Relaxed structures: PtPd3In4

One point defect at a time was put into PtPd3In4: Pd-on-In antisite (next to 6 In, 6 Pd and 1 Pt); Pt vacancy; Pd interstitial. The perfect cell has 32 atoms. Its lattice was held, and the atoms relaxed.

PtPd3In4 (R3), relaxed in r2SCAN:
{"group": "R3", "cell": {"a": 7.414, "c": 9.018}, "sites": [["In", "3a", 0, 0, 0.7752], ["In", "9b", 0.0432, 0.2715, 0.2323], ["Pd", "9b", 0.0998, 0.6966, 0.6667], ["Pt", "3a", 0, 0, 0.4698]]}

PtPd3In4 (R3), relaxed in PBEsol:
{"group": "R3", "cell": {"a": 7.361, "c": 8.972}, "sites": [["In", "3a", 0, 0, 0.7754], ["In", "9b", 0.0427, 0.2711, 0.2321], ["Pd", "9b", 0.0993, 0.6965, 0.6666], ["Pt", "3a", 0, 0, 0.4703]]}

PtPd3In4 (R3), relaxed in r2SCAN+SOC:
{"group": "R3", "cell": {"a": 7.411, "c": 9.014}, "sites": [["In", "3a", 0, 0, 0.7751], ["In", "9b", 0.0434, 0.2715, 0.2324], ["Pd", "9b", 0.0999, 0.6965, 0.6666], ["Pt", "3a", 0, 0, 0.4698]]}

A neutral Pd-on-In antisite (next to 6 In, 6 Pd and 1 Pt) in PtPd3In4 (R3), 32-atom cell, relaxed in r2SCAN:
{"group": "R3", "cell": {"a": 14.827, "c": 9.018}, "sites": [["In", "9b", 0.0006, 0.5019, 0.7752], ["In", "9b", 0.0493, 0.8612, 0.574], ["In", "9b", 0.0524, 0.3559, 0.5679], ["In", "9b", 0.1388, 0.1161, 0.2298], ["In", "9b", 0.151, 0.6986, 0.5626], ["Pd", "3a", 0, 0, 0.7637], ["Pd", "9b", 0.0133, 0.633, 0.0023], ["Pd", "9b", 0.0188, 0.1333, 0.0022], ["Pd", "9b", 0.0362, 0.2173, 0.3375], ["Pd", "9b", 0.1787, 0.4608, 0.3327], ["Pt", "3a", 0, 0, 0.4494], ["Pt", "9b", 0.0012, 0.5011, 0.4672]]}

A neutral Pd-on-In antisite (next to 6 In, 6 Pd and 1 Pt) in PtPd3In4 (R3), 32-atom cell, relaxed in PBEsol:
{"group": "R3", "cell": {"a": 14.722, "c": 8.972}, "sites": [["In", "9b", 0.0006, 0.5016, 0.7758], ["In", "9b", 0.0494, 0.8598, 0.573], ["In", "9b", 0.0525, 0.3556, 0.5673], ["In", "9b", 0.1379, 0.1157, 0.2302], ["In", "9b", 0.1512, 0.6985, 0.5618], ["Pd", "3a", 0, 0, 0.7656], ["Pd", "9b", 0.0136, 0.6337, 0.0021], ["Pd", "9b", 0.0184, 0.1332, 0.0018], ["Pd", "9b", 0.0358, 0.2169, 0.3369], ["Pd", "9b", 0.1792, 0.4623, 0.3324], ["Pt", "3a", 0, 0, 0.4533], ["Pt", "9b", 0.0005, 0.5007, 0.4681]]}

A neutral Pd-on-In antisite (next to 6 In, 6 Pd and 1 Pt) in PtPd3In4 (R3), 32-atom cell, relaxed in r2SCAN+SOC:
{"group": "R3", "cell": {"a": 14.821, "c": 9.014}, "sites": [["In", "9b", 0.0006, 0.5019, 0.7751], ["In", "9b", 0.0492, 0.8613, 0.5743], ["In", "9b", 0.0524, 0.3559, 0.5683], ["In", "9b", 0.1388, 0.1161, 0.2296], ["In", "9b", 0.1509, 0.6987, 0.5628], ["Pd", "3a", 0, 0, 0.763], ["Pd", "9b", 0.0132, 0.6329, 0.0022], ["Pd", "9b", 0.0188, 0.1332, 0.0017], ["Pd", "9b", 0.0363, 0.2172, 0.3374], ["Pd", "9b", 0.1786, 0.4607, 0.3327], ["Pt", "3a", 0, 0, 0.4493], ["Pt", "9b", 0.0013, 0.5011, 0.4675]]}

A neutral Pt vacancy in PtPd3In4 (R3), 32-atom cell, relaxed in r2SCAN:
{"group": "R3", "cell": {"a": 14.827, "c": 9.018}, "sites": [["In", "3a", 0, 0, 0.765], ["In", "9b", 0.0502, 0.8594, 0.5653], ["In", "9b", 0.0521, 0.3541, 0.5669], ["In", "9b", 0.135, 0.1128, 0.2316], ["In", "9b", 0.1443, 0.6982, 0.567], ["In", "9b", 0.1671, 0.3351, 0.1086], ["Pd", "9b", 0.0147, 0.6312, 0.0008], ["Pd", "9b", 0.0155, 0.1314, 0.9979], ["Pd", "9b", 0.0367, 0.2157, 0.3344], ["Pd", "9b", 0.1827, 0.4654, 0.3345], ["Pt", "9b", 0.0006, 0.5004, 0.4701]]}

A neutral Pt vacancy in PtPd3In4 (R3), 32-atom cell, relaxed in PBEsol:
{"group": "R3", "cell": {"a": 14.722, "c": 8.972}, "sites": [["In", "3a", 0, 0, 0.7648], ["In", "9b", 0.0499, 0.8595, 0.5646], ["In", "9b", 0.0522, 0.354, 0.5669], ["In", "9b", 0.1346, 0.1128, 0.2322], ["In", "9b", 0.1447, 0.6986, 0.5669], ["In", "9b", 0.167, 0.3345, 0.1087], ["Pd", "9b", 0.0145, 0.6313, 0.0007], ["Pd", "9b", 0.0154, 0.1313, 0.9979], ["Pd", "9b", 0.0362, 0.2159, 0.3342], ["Pd", "9b", 0.1821, 0.4651, 0.3347], ["Pt", "9b", 0.0008, 0.5006, 0.4705]]}

A neutral Pt vacancy in PtPd3In4 (R3), 32-atom cell, relaxed in r2SCAN+SOC:
{"group": "R3", "cell": {"a": 14.821, "c": 9.014}, "sites": [["In", "3a", 0, 0, 0.7647], ["In", "9b", 0.0503, 0.8595, 0.5654], ["In", "9b", 0.0521, 0.3541, 0.567], ["In", "9b", 0.135, 0.1129, 0.2316], ["In", "9b", 0.1443, 0.6982, 0.5671], ["In", "9b", 0.1672, 0.3352, 0.1085], ["Pd", "9b", 0.0146, 0.6311, 0.0008], ["Pd", "9b", 0.0155, 0.1314, 0.9978], ["Pd", "9b", 0.0368, 0.2158, 0.3343], ["Pd", "9b", 0.1827, 0.4654, 0.3346], ["Pt", "9b", 0.0007, 0.5004, 0.4702]]}

A neutral Pd interstitial in PtPd3In4 (R3), 32-atom cell, relaxed in r2SCAN:
{"group": "R3", "cell": {"a": 14.827, "c": 9.018}, "sites": [["In", "3a", 0, 0, 0.7812], ["In", "9b", 0.0037, 0.5054, 0.7791], ["In", "9b", 0.0425, 0.3429, 0.5502], ["In", "9b", 0.0573, 0.86, 0.5694], ["In", "9b", 0.1481, 0.6957, 0.5737], ["In", "9b", 0.1595, 0.135, 0.2556], ["Pd", "3a", 0, 0, 0.1275], ["Pd", "9b", 0.0045, 0.6296, 0.0117], ["Pd", "9b", 0.0181, 0.1551, 0.9735], ["Pd", "9b", 0.0311, 0.2116, 0.3281], ["Pd", "9b", 0.1866, 0.4637, 0.3317], ["Pt", "3a", 0, 0, 0.4705], ["Pt", "9b", 0.0015, 0.4962, 0.462]]}

A neutral Pd interstitial in PtPd3In4 (R3), 32-atom cell, relaxed in PBEsol:
{"group": "R3", "cell": {"a": 14.722, "c": 8.972}, "sites": [["In", "3a", 0, 0, 0.7832], ["In", "9b", 0.0022, 0.505, 0.7796], ["In", "9b", 0.0421, 0.3416, 0.5489], ["In", "9b", 0.0575, 0.8602, 0.5683], ["In", "9b", 0.1485, 0.6953, 0.5745], ["In", "9b", 0.1599, 0.1364, 0.2539], ["Pd", "3a", 0, 0, 0.1266], ["Pd", "9b", 0.0035, 0.6296, 0.0125], ["Pd", "9b", 0.0178, 0.1564, 0.976], ["Pd", "9b", 0.0301, 0.2105, 0.3262], ["Pd", "9b", 0.1872, 0.4646, 0.333], ["Pt", "3a", 0, 0, 0.4691], ["Pt", "9b", 0.0019, 0.4959, 0.4626]]}

A neutral Pd interstitial in PtPd3In4 (R3), 32-atom cell, relaxed in r2SCAN+SOC:
{"group": "R3", "cell": {"a": 14.821, "c": 9.014}, "sites": [["In", "3a", 0, 0, 0.7809], ["In", "9b", 0.0037, 0.5053, 0.779], ["In", "9b", 0.0426, 0.3429, 0.5504], ["In", "9b", 0.0573, 0.8601, 0.5693], ["In", "9b", 0.1482, 0.6958, 0.5739], ["In", "9b", 0.1598, 0.1353, 0.2555], ["Pd", "3a", 0, 0, 0.1284], ["Pd", "9b", 0.0042, 0.6295, 0.0117], ["Pd", "9b", 0.0182, 0.1549, 0.9734], ["Pd", "9b", 0.0311, 0.2115, 0.3281], ["Pd", "9b", 0.1866, 0.4637, 0.3316], ["Pt", "3a", 0, 0, 0.4702], ["Pt", "9b", 0.0017, 0.4963, 0.4622]]}
